Relaxed structures: InGaPAs

Biaxial strain was applied to InGaPAs in the (001) plane. Positive strain is tensile. Indices refer to the conventional cell of the ordered crystal (Pmm2). On the tetragonal axes of the simpler crystal in which P and As aren't told apart, (001) is of the type {001}. The atoms and the rest of the lattice relaxed, so that the only stress is the imposed one.

InGaPAs (Pmm2), -1.5% biaxial strain in the (001) plane, relaxed in PBE (VASP):
{"group": "Pmm2", "cell": {"a": 4.05, "b": 4.076, "c": 5.962}, "sites": [["As", "1c", 0.5, 0, 0.7706], ["Ga", "1d", 0.5, 0.5, 0.0082], ["In", "1a", 0, 0, 0.4907], ["P", "1b", 0, 0.5, 0.2305]]}

InGaPAs (Pmm2), -0.75% biaxial strain in the (001) plane, relaxed in PBE (VASP):
{"group": "Pmm2", "cell": {"a": 4.08, "b": 4.107, "c": 5.921}, "sites": [["As", "1c", 0.5, 0, 0.7706], ["Ga", "1d", 0.5, 0.5, 0.0082], ["In", "1a", 0, 0, 0.4906], ["P", "1b", 0, 0.5, 0.2306]]}

InGaPAs (Pmm2), +0.75% biaxial strain in the (001) plane, relaxed in PBE (VASP):
{"group": "Pmm2", "cell": {"a": 4.142, "b": 4.169, "c": 5.839}, "sites": [["As", "1c", 0.5, 0, 0.7705], ["Ga", "1d", 0.5, 0.5, 0.0082], ["In", "1a", 0, 0, 0.4905], ["P", "1b", 0, 0.5, 0.2308]]}

InGaPAs (Pmm2), +1.5% biaxial strain in the (001) plane, relaxed in PBE (VASP):
{"group": "Pmm2", "cell": {"a": 4.173, "b": 4.2, "c": 5.798}, "sites": [["As", "1c", 0.5, 0, 0.7705], ["Ga", "1d", 0.5, 0.5, 0.0082], ["In", "1a", 0, 0, 0.4904], ["P", "1b", 0, 0.5, 0.2308]]}

InGaPAs (Pmm2), +1.5% biaxial strain in the (001) plane, other dimensions held, relaxed in PBE (VASP):
{"group": "Pmm2", "cell": {"a": 4.173, "b": 4.2, "c": 5.88}, "sites": [["As", "1c", 0.5, 0, 0.7703], ["Ga", "1d", 0.5, 0.5, 0.0081], ["In", "1a", 0, 0, 0.4905], ["P", "1b", 0, 0.5, 0.2311]]}
